Relaxed structures: In4Te2SeS

Biaxial strain was applied to In4Te2SeS in the (0001) plane. Positive strain is tensile. Indices refer to the conventional cell of the ordered crystal (R3m). The atoms and the rest of the lattice relaxed, so that the only stress is the imposed one.

In4Te2SeS (R3m), relaxed in rVV10 (our DFT code):
{"group": "R3m", "cell": {"a": 4.241, "c": 50.54}, "sites": [["In", "3a", 0, 0, 0.0067], ["In", "3a", 0, 0, 0.4383], ["In", "3a", 0, 0, 0.4943], ["In", "3a", 0, 0, 0.9505], ["S", "3a", 0, 0, 0.693], ["Se", "3a", 0, 0, 0.0811], ["Te", "3a", 0, 0, 0.1905], ["Te", "3a", 0, 0, 0.5878]]}

In4Te2SeS (R3m), relaxed in vdW-DF3-opt1 (Quantum ESPRESSO):
{"group": "R3m", "cell": {"a": 4.151, "c": 50.039}, "sites": [["In", "3a", 0, 0, 0.0063], ["In", "3a", 0, 0, 0.4386], ["In", "3a", 0, 0, 0.4942], ["In", "3a", 0, 0, 0.9506], ["S", "3a", 0, 0, 0.6931], ["Se", "3a", 0, 0, 0.0813], ["Te", "3a", 0, 0, 0.1906], ["Te", "3a", 0, 0, 0.5876]]}

In4Te2SeS (R3m), relaxed in r2SCAN+D4 (our DFT code):
{"group": "R3m", "cell": {"a": 4.151, "c": 51.472}, "sites": [["In", "3a", 0, 0, 0.0056], ["In", "3a", 0, 0, 0.4393], ["In", "3a", 0, 0, 0.4934], ["In", "3a", 0, 0, 0.9514], ["S", "3a", 0, 0, 0.6915], ["Se", "3a", 0, 0, 0.0829], ["Te", "3a", 0, 0, 0.1886], ["Te", "3a", 0, 0, 0.5896]]}

In4Te2SeS (R3m), relaxed in LDA (CP2K):
{"group": "R3m", "cell": {"a": 4.112, "c": 49.491}, "sites": [["In", "3a", 0, 0, 0.0068], ["In", "3a", 0, 0, 0.4382], ["In", "3a", 0, 0, 0.4937], ["In", "3a", 0, 0, 0.9511], ["S", "3a", 0, 0, 0.6936], ["Se", "3a", 0, 0, 0.0808], ["Te", "3a", 0, 0, 0.19], ["Te", "3a", 0, 0, 0.5882]]}

In4Te2SeS (R3m), +0.75% biaxial strain in the (0001) plane, relaxed in HSE06+D3 (VASP):
{"group": "R3m", "cell": {"a": 4.173, "c": 51.589}, "sites": [["In", "3a", 0, 0, 0.0053], ["In", "3a", 0, 0, 0.4397], ["In", "3a", 0, 0, 0.4937], ["In", "3a", 0, 0, 0.9511], ["S", "3a", 0, 0, 0.6906], ["Se", "3a", 0, 0, 0.0838], ["Te", "3a", 0, 0, 0.1883], ["Te", "3a", 0, 0, 0.5899]]}

In4Te2SeS (R3m), +0.75% biaxial strain in the (0001) plane, relaxed in rVV10 (our DFT code):
{"group": "R3m", "cell": {"a": 4.273, "c": 50.173}, "sites": [["In", "3a", 0, 0, 0.0072], ["In", "3a", 0, 0, 0.4379], ["In", "3a", 0, 0, 0.4944], ["In", "3a", 0, 0, 0.9505], ["S", "3a", 0, 0, 0.6931], ["Se", "3a", 0, 0, 0.081], ["Te", "3a", 0, 0, 0.1904], ["Te", "3a", 0, 0, 0.5879]]}

In4Te2SeS (R3m), +0.75% biaxial strain in the (0001) plane, relaxed in r2SCAN+D3(BJ) (our DFT code):
{"group": "R3m", "cell": {"a": 4.176, "c": 50.785}, "sites": [["In", "3a", 0, 0, 0.0062], ["In", "3a", 0, 0, 0.4388], ["In", "3a", 0, 0, 0.4936], ["In", "3a", 0, 0, 0.9512], ["S", "3a", 0, 0, 0.6919], ["Se", "3a", 0, 0, 0.0824], ["Te", "3a", 0, 0, 0.1888], ["Te", "3a", 0, 0, 0.5894]]}

In4Te2SeS (R3m), +0.75% biaxial strain in the (0001) plane, relaxed in vdW-DF3-opt1 (Quantum ESPRESSO):
{"group": "R3m", "cell": {"a": 4.182, "c": 49.661}, "sites": [["In", "3a", 0, 0, 0.0068], ["In", "3a", 0, 0, 0.4382], ["In", "3a", 0, 0, 0.4942], ["In", "3a", 0, 0, 0.9506], ["S", "3a", 0, 0, 0.6932], ["Se", "3a", 0, 0, 0.0811], ["Te", "3a", 0, 0, 0.1905], ["Te", "3a", 0, 0, 0.5877]]}

In4Te2SeS (R3m), +0.75% biaxial strain in the (0001) plane, relaxed in r2SCAN+D4 (our DFT code):
{"group": "R3m", "cell": {"a": 4.182, "c": 51.108}, "sites": [["In", "3a", 0, 0, 0.0486], ["In", "3a", 0, 0, 0.5066], ["In", "3a", 0, 0, 0.5611], ["In", "3a", 0, 0, 0.994], ["S", "3a", 0, 0, 0.3084], ["Se", "3a", 0, 0, 0.9173], ["Te", "3a", 0, 0, 0.4103], ["Te", "3a", 0, 0, 0.8115]]}

In4Te2SeS (R3m), +0.75% biaxial strain in the (0001) plane, relaxed in LDA (CP2K):
{"group": "R3m", "cell": {"a": 4.143, "c": 49.091}, "sites": [["In", "3a", 0, 0, 0.0073], ["In", "3a", 0, 0, 0.4377], ["In", "3a", 0, 0, 0.4937], ["In", "3a", 0, 0, 0.9511], ["S", "3a", 0, 0, 0.6937], ["Se", "3a", 0, 0, 0.0805], ["Te", "3a", 0, 0, 0.1899], ["Te", "3a", 0, 0, 0.5883]]}

In4Te2SeS (R3m), +1.5% biaxial strain in the (0001) plane, relaxed in HSE06+D3 (VASP):
{"group": "R3m", "cell": {"a": 4.204, "c": 51.217}, "sites": [["In", "3a", 0, 0, 0.0056], ["In", "3a", 0, 0, 0.4393], ["In", "3a", 0, 0, 0.4938], ["In", "3a", 0, 0, 0.951], ["S", "3a", 0, 0, 0.6906], ["Se", "3a", 0, 0, 0.0837], ["Te", "3a", 0, 0, 0.1883], ["Te", "3a", 0, 0, 0.5899]]}

In4Te2SeS (R3m), +1.5% biaxial strain in the (0001) plane, relaxed in rVV10 (our DFT code):
{"group": "R3m", "cell": {"a": 4.305, "c": 49.795}, "sites": [["In", "3a", 0, 0, 0.0495], ["In", "3a", 0, 0, 0.5055], ["In", "3a", 0, 0, 0.5625], ["In", "3a", 0, 0, 0.9924], ["S", "3a", 0, 0, 0.3069], ["Se", "3a", 0, 0, 0.9192], ["Te", "3a", 0, 0, 0.412], ["Te", "3a", 0, 0, 0.8097]]}

In4Te2SeS (R3m), +1.5% biaxial strain in the (0001) plane, relaxed in r2SCAN+D3(BJ) (our DFT code):
{"group": "R3m", "cell": {"a": 4.207, "c": 50.416}, "sites": [["In", "3a", 0, 0, 0.0488], ["In", "3a", 0, 0, 0.5064], ["In", "3a", 0, 0, 0.5616], ["In", "3a", 0, 0, 0.9934], ["S", "3a", 0, 0, 0.308], ["Se", "3a", 0, 0, 0.9177], ["Te", "3a", 0, 0, 0.4105], ["Te", "3a", 0, 0, 0.8113]]}

In4Te2SeS (R3m), +1.5% biaxial strain in the (0001) plane, relaxed in vdW-DF3-opt1 (Quantum ESPRESSO):
{"group": "R3m", "cell": {"a": 4.213, "c": 49.272}, "sites": [["In", "3a", 0, 0, 0.0494], ["In", "3a", 0, 0, 0.5057], ["In", "3a", 0, 0, 0.5622], ["In", "3a", 0, 0, 0.9927], ["S", "3a", 0, 0, 0.3067], ["Se", "3a", 0, 0, 0.9192], ["Te", "3a", 0, 0, 0.4122], ["Te", "3a", 0, 0, 0.8095]]}

In4Te2SeS (R3m), +1.5% biaxial strain in the (0001) plane, relaxed in r2SCAN+D4 (our DFT code):
{"group": "R3m", "cell": {"a": 4.213, "c": 50.725}, "sites": [["In", "3a", 0, 0, 0.0065], ["In", "3a", 0, 0, 0.4385], ["In", "3a", 0, 0, 0.4935], ["In", "3a", 0, 0, 0.9514], ["S", "3a", 0, 0, 0.6917], ["Se", "3a", 0, 0, 0.0825], ["Te", "3a", 0, 0, 0.1884], ["Te", "3a", 0, 0, 0.5898]]}

In4Te2SeS (R3m), +1.5% biaxial strain in the (0001) plane, relaxed in LDA (CP2K):
{"group": "R3m", "cell": {"a": 4.173, "c": 48.681}, "sites": [["In", "3a", 0, 0, 0.0489], ["In", "3a", 0, 0, 0.5062], ["In", "3a", 0, 0, 0.5627], ["In", "3a", 0, 0, 0.9922], ["S", "3a", 0, 0, 0.3062], ["Se", "3a", 0, 0, 0.9198], ["Te", "3a", 0, 0, 0.4116], ["Te", "3a", 0, 0, 0.8101]]}

In4Te2SeS (R3m), +2.25% biaxial strain in the (0001) plane, relaxed in HSE06+D3 (VASP):
{"group": "R3m", "cell": {"a": 4.236, "c": 50.829}, "sites": [["In", "3a", 0, 0, 0.049], ["In", "3a", 0, 0, 0.5062], ["In", "3a", 0, 0, 0.5611], ["In", "3a", 0, 0, 0.994], ["S", "3a", 0, 0, 0.3093], ["Se", "3a", 0, 0, 0.9165], ["Te", "3a", 0, 0, 0.41], ["Te", "3a", 0, 0, 0.8118]]}

In4Te2SeS (R3m), +2.25% biaxial strain in the (0001) plane, relaxed in rVV10 (our DFT code):
{"group": "R3m", "cell": {"a": 4.337, "c": 49.395}, "sites": [["In", "3a", 0, 0, 0.0495], ["In", "3a", 0, 0, 0.5055], ["In", "3a", 0, 0, 0.563], ["In", "3a", 0, 0, 0.9918], ["S", "3a", 0, 0, 0.3068], ["Se", "3a", 0, 0, 0.9195], ["Te", "3a", 0, 0, 0.4119], ["Te", "3a", 0, 0, 0.8097]]}

In4Te2SeS (R3m), +2.25% biaxial strain in the (0001) plane, relaxed in r2SCAN+D3(BJ) (our DFT code):
{"group": "R3m", "cell": {"a": 4.238, "c": 50.029}, "sites": [["In", "3a", 0, 0, 0.0488], ["In", "3a", 0, 0, 0.5063], ["In", "3a", 0, 0, 0.562], ["In", "3a", 0, 0, 0.9929], ["S", "3a", 0, 0, 0.3079], ["Se", "3a", 0, 0, 0.918], ["Te", "3a", 0, 0, 0.4104], ["Te", "3a", 0, 0, 0.8114]]}

In4Te2SeS (R3m), +2.25% biaxial strain in the (0001) plane, relaxed in vdW-DF3-opt1 (Quantum ESPRESSO):
{"group": "R3m", "cell": {"a": 4.245, "c": 48.871}, "sites": [["In", "3a", 0, 0, 0.0078], ["In", "3a", 0, 0, 0.4373], ["In", "3a", 0, 0, 0.4943], ["In", "3a", 0, 0, 0.9506], ["S", "3a", 0, 0, 0.6934], ["Se", "3a", 0, 0, 0.0805], ["Te", "3a", 0, 0, 0.1904], ["Te", "3a", 0, 0, 0.588]]}

In4Te2SeS (R3m), +2.25% biaxial strain in the (0001) plane, relaxed in r2SCAN+D4 (our DFT code):
{"group": "R3m", "cell": {"a": 4.244, "c": 50.325}, "sites": [["In", "3a", 0, 0, 0.0486], ["In", "3a", 0, 0, 0.5065], ["In", "3a", 0, 0, 0.5619], ["In", "3a", 0, 0, 0.993], ["S", "3a", 0, 0, 0.3082], ["Se", "3a", 0, 0, 0.9177], ["Te", "3a", 0, 0, 0.41], ["Te", "3a", 0, 0, 0.8117]]}

In4Te2SeS (R3m), +2.25% biaxial strain in the (0001) plane, relaxed in LDA (CP2K):
{"group": "R3m", "cell": {"a": 4.204, "c": 48.255}, "sites": [["In", "3a", 0, 0, 0.0084], ["In", "3a", 0, 0, 0.4367], ["In", "3a", 0, 0, 0.4938], ["In", "3a", 0, 0, 0.9512], ["S", "3a", 0, 0, 0.694], ["Se", "3a", 0, 0, 0.0799], ["Te", "3a", 0, 0, 0.1898], ["Te", "3a", 0, 0, 0.5885]]}

In4Te2SeS (R3m), +2.25% biaxial strain in the (0001) plane, other dimensions held, relaxed in HSE06+D3 (VASP):
{"group": "R3m", "cell": {"a": 4.236, "c": 51.966}, "sites": [["In", "3a", 0, 0, 0.0484], ["In", "3a", 0, 0, 0.5068], ["In", "3a", 0, 0, 0.5606], ["In", "3a", 0, 0, 0.9945], ["S", "3a", 0, 0, 0.31], ["Se", "3a", 0, 0, 0.9156], ["Te", "3a", 0, 0, 0.4089], ["Te", "3a", 0, 0, 0.8129]]}

In4Te2SeS (R3m), +2.25% biaxial strain in the (0001) plane, other dimensions held, relaxed in rVV10 (our DFT code):
{"group": "R3m", "cell": {"a": 4.337, "c": 50.54}, "sites": [["In", "3a", 0, 0, 0.0492], ["In", "3a", 0, 0, 0.5059], ["In", "3a", 0, 0, 0.5624], ["In", "3a", 0, 0, 0.9925], ["S", "3a", 0, 0, 0.3074], ["Se", "3a", 0, 0, 0.9187], ["Te", "3a", 0, 0, 0.4111], ["Te", "3a", 0, 0, 0.8106]]}

In4Te2SeS (R3m), +2.25% biaxial strain in the (0001) plane, other dimensions held, relaxed in r2SCAN+D3(BJ) (our DFT code):
{"group": "R3m", "cell": {"a": 4.238, "c": 51.141}, "sites": [["In", "3a", 0, 0, 0.0483], ["In", "3a", 0, 0, 0.5068], ["In", "3a", 0, 0, 0.5615], ["In", "3a", 0, 0, 0.9935], ["S", "3a", 0, 0, 0.3087], ["Se", "3a", 0, 0, 0.9171], ["Te", "3a", 0, 0, 0.4095], ["Te", "3a", 0, 0, 0.8123]]}

In4Te2SeS (R3m), +2.25% biaxial strain in the (0001) plane, other dimensions held, relaxed in vdW-DF3-opt1 (Quantum ESPRESSO):
{"group": "R3m", "cell": {"a": 4.245, "c": 50.048}, "sites": [["In", "3a", 0, 0, 0.0071], ["In", "3a", 0, 0, 0.438], ["In", "3a", 0, 0, 0.4939], ["In", "3a", 0, 0, 0.951], ["S", "3a", 0, 0, 0.6926], ["Se", "3a", 0, 0, 0.0815], ["Te", "3a", 0, 0, 0.1894], ["Te", "3a", 0, 0, 0.5889]]}

In4Te2SeS (R3m), +2.25% biaxial strain in the (0001) plane, other dimensions held, relaxed in r2SCAN+D4 (our DFT code):
{"group": "R3m", "cell": {"a": 4.244, "c": 51.465}, "sites": [["In", "3a", 0, 0, 0.0481], ["In", "3a", 0, 0, 0.507], ["In", "3a", 0, 0, 0.5614], ["In", "3a", 0, 0, 0.9936], ["S", "3a", 0, 0, 0.3089], ["Se", "3a", 0, 0, 0.9169], ["Te", "3a", 0, 0, 0.409], ["Te", "3a", 0, 0, 0.8127]]}

In4Te2SeS (R3m), +2.25% biaxial strain in the (0001) plane, other dimensions held, relaxed in LDA (CP2K):
{"group": "R3m", "cell": {"a": 4.204, "c": 49.494}, "sites": [["In", "3a", 0, 0, 0.0079], ["In", "3a", 0, 0, 0.4372], ["In", "3a", 0, 0, 0.4931], ["In", "3a", 0, 0, 0.9518], ["S", "3a", 0, 0, 0.6934], ["Se", "3a", 0, 0, 0.0807], ["Te", "3a", 0, 0, 0.1885], ["Te", "3a", 0, 0, 0.5898]]}
